Relaxed structures: PtSeTe

One point defect at a time was put into PtSeTe: Se vacancy (site 2 of 4); Se vacancy (site 4 of 4); Te vacancy (site 4 of 4). The perfect cell has 36 atoms. Its lattice was held, and the atoms relaxed.

A neutral Se vacancy (site 2 of 4) in PtSeTe (P3m1), 36-atom cell, relaxed in r2SCAN+rVV10:
{"group": "P31m", "cell": {"a": 6.756, "c": 20.718}, "sites": [["Pt", "3c", 0, 0.6641, 0.0184], ["Pt", "3c", 0, 0.6643, 0.492], ["Pt", "3c", 0, 0.666, 0.7421], ["Pt", "3c", 0, 0.6663, 0.2468], ["Se", "1a", 0, 0, 0.0836], ["Se", "2b", "1/3", "2/3", 0.079], ["Se", "2b", "1/3", "2/3", 0.3032], ["Se", "3c", 0, 0.3088, 0.1918], ["Se", "3c", 0, 0.3332, 0.681], ["Te", "1a", 0, 0, 0.559], ["Te", "1a", 0, 0, 0.8095], ["Te", "2b", "1/3", "2/3", 0.5606], ["Te", "2b", "1/3", "2/3", 0.8091], ["Te", "3c", 0, 0.3296, 0.422], ["Te", "3c", 0, 0.33, 0.9521]]}

A neutral Se vacancy (site 2 of 4) in PtSeTe (P3m1), 36-atom cell, relaxed in rVV10:
{"group": "P31m", "cell": {"a": 6.903, "c": 20.958}, "sites": [["Pt", "3c", 0, 0.6638, 0.0161], ["Pt", "3c", 0, 0.6643, 0.4925], ["Pt", "3c", 0, 0.6658, 0.7441], ["Pt", "3c", 0, 0.6676, 0.2467], ["Se", "1a", 0, 0, 0.0822], ["Se", "2b", "1/3", "2/3", 0.0775], ["Se", "2b", "1/3", "2/3", 0.3034], ["Se", "3c", 0, 0.3078, 0.1908], ["Se", "3c", 0, 0.3331, 0.6822], ["Te", "1a", 0, 0, 0.5605], ["Te", "1a", 0, 0, 0.812], ["Te", "2b", "1/3", "2/3", 0.5619], ["Te", "2b", "1/3", "2/3", 0.8115], ["Te", "3c", 0, 0.3295, 0.9493], ["Te", "3c", 0, 0.3302, 0.422]]}

A neutral Se vacancy (site 4 of 4) in PtSeTe (P3m1), 36-atom cell, relaxed in r2SCAN+rVV10:
{"group": "P31m", "cell": {"a": 6.756, "c": 20.718}, "sites": [["Pt", "3c", 0, 0.3342, 0.2498], ["Pt", "3c", 0, 0.3344, 0.4904], ["Pt", "3c", 0, 0.3345, 0.742], ["Pt", "3c", 0, 0.3348, 0.0191], ["Se", "1a", 0, 0, 0.68], ["Se", "2b", "1/3", "2/3", 0.1931], ["Se", "2b", "1/3", "2/3", 0.6811], ["Se", "3c", 0, 0.6687, 0.0811], ["Se", "3c", 0, 0.6916, 0.3047], ["Te", "1a", 0, 0, 0.4162], ["Te", "1a", 0, 0, 0.9541], ["Te", "2b", "1/3", "2/3", 0.4224], ["Te", "2b", "1/3", "2/3", 0.9525], ["Te", "3c", 0, 0.6673, 0.809], ["Te", "3c", 0, 0.6692, 0.5589]]}

A neutral Se vacancy (site 4 of 4) in PtSeTe (P3m1), 36-atom cell, relaxed in rVV10:
{"group": "P31m", "cell": {"a": 6.903, "c": 20.958}, "sites": [["Pt", "3c", 0, 0.3332, 0.2477], ["Pt", "3c", 0, 0.3346, 0.7443], ["Pt", "3c", 0, 0.3348, 0.4922], ["Pt", "3c", 0, 0.3349, 0.0168], ["Se", "1a", 0, 0, 0.6816], ["Se", "2b", "1/3", "2/3", 0.1903], ["Se", "2b", "1/3", "2/3", 0.6826], ["Se", "3c", 0, 0.6676, 0.0795], ["Se", "3c", 0, 0.691, 0.3031], ["Te", "1a", 0, 0, 0.4176], ["Te", "1a", 0, 0, 0.9513], ["Te", "2b", "1/3", "2/3", 0.4234], ["Te", "2b", "1/3", "2/3", 0.9498], ["Te", "3c", 0, 0.6675, 0.8118], ["Te", "3c", 0, 0.6698, 0.5615]]}

A neutral Te vacancy (site 4 of 4) in PtSeTe (P3m1), 36-atom cell, relaxed in r2SCAN+rVV10:
{"group": "P31m", "cell": {"a": 6.756, "c": 20.718}, "sites": [["Pt", "3c", 0, 0.332, 0.4963], ["Pt", "3c", 0, 0.334, 0.0135], ["Pt", "3c", 0, 0.3347, 0.247], ["Pt", "3c", 0, 0.3354, 0.7443], ["Se", "1a", 0, 0, 0.1895], ["Se", "1a", 0, 0, 0.6798], ["Se", "2b", "1/3", "2/3", 0.1883], ["Se", "2b", "1/3", "2/3", 0.6837], ["Se", "3c", 0, 0.6663, 0.0749], ["Se", "3c", 0, 0.6679, 0.3059], ["Te", "1a", 0, 0, 0.947], ["Te", "2b", "1/3", "2/3", 0.4276], ["Te", "2b", "1/3", "2/3", 0.9473], ["Te", "3c", 0, 0.6687, 0.8109], ["Te", "3c", 0, 0.6759, 0.5619]]}

A neutral Te vacancy (site 4 of 4) in PtSeTe (P3m1), 36-atom cell, relaxed in rVV10:
{"group": "P31m", "cell": {"a": 6.903, "c": 20.958}, "sites": [["Pt", "3c", 0, 0.3326, 0.4957], ["Pt", "3c", 0, 0.3341, 0.0138], ["Pt", "3c", 0, 0.3347, 0.2471], ["Pt", "3c", 0, 0.3357, 0.7445], ["Se", "1a", 0, 0, 0.1889], ["Se", "1a", 0, 0, 0.6794], ["Se", "2b", "1/3", "2/3", 0.1876], ["Se", "2b", "1/3", "2/3", 0.6831], ["Se", "3c", 0, 0.6663, 0.0757], ["Se", "3c", 0, 0.6674, 0.3065], ["Te", "1a", 0, 0, 0.9467], ["Te", "2b", "1/3", "2/3", 0.4266], ["Te", "2b", "1/3", "2/3", 0.9469], ["Te", "3c", 0, 0.6692, 0.8117], ["Te", "3c", 0, 0.6779, 0.5621]]}
